Relaxed structures: Ta2W2Mo

Films of Ta2W2Mo with (110) faces were cut to different thicknesses. Each has the bulk's composition, and bare surfaces. The in-plane lattice was held at the bulk's, and all atoms relaxed.

The (110) surface of Ta2W2Mo (I4mm), 4.6 Å film, relaxed in PBE (Quantum ESPRESSO):
10
Lattice="4.5525 0 0 -2.2763 8.081 0 0 0 15.2787" pbc="T T F"
Ta 2.276 0.012 6.578
W 0 1.623 6.574
Ta 2.276 3.21 6.551
W 0 4.921 6.629
Mo 2.276 6.397 6.599
W 2.276 4.921 8.649
Ta 0 0.012 8.701
W 2.276 1.623 8.705
Ta 0 3.21 8.728
Mo 0 6.397 8.68

The (110) surface of Ta2W2Mo (I4mm), 6.8 Å film, relaxed in PBE (Quantum ESPRESSO):
15
Lattice="4.5525 0 0 -2.2763 8.081 0 0 0 17.5574" pbc="T T F"
Ta 2.276 0.018 6.541
W 0 1.626 6.535
Ta 2.276 3.211 6.523
W 0 4.927 6.609
Mo 2.276 6.381 6.579
Ta 0 0 8.779
W 2.276 1.622 8.779
Ta 0 3.215 8.779
W 2.276 4.899 8.779
Mo 0 6.427 8.779
W 0 4.927 10.948
Ta 2.276 0.018 11.016
W 0 1.626 11.022
Ta 2.276 3.211 11.034
Mo 2.276 6.381 10.979

The (110) surface of Ta2W2Mo (I4mm), 9.1 Å film, relaxed in PBE (Quantum ESPRESSO):
20
Lattice="4.5525 0 0 -2.2763 8.081 0 0 0 19.8361" pbc="T T F"
W 0 1.626 6.538
Ta 2.276 3.219 6.544
Ta 2.276 0.008 6.562
W 0 4.919 6.618
Mo 2.276 6.391 6.576
W 2.276 1.618 8.777
Ta 0 3.221 8.771
W 2.276 4.898 8.774
Mo 0 6.427 8.777
Ta 2.276 8.079 8.763
W 0 1.618 11.06
Ta 2.276 3.221 11.065
W 0 4.898 11.062
Mo 2.276 6.427 11.059
Ta 0 8.079 11.073
W 2.276 4.919 13.218
Ta 0 0.008 13.275
W 2.276 1.626 13.299
Ta 0 3.219 13.292
Mo 0 6.391 13.26
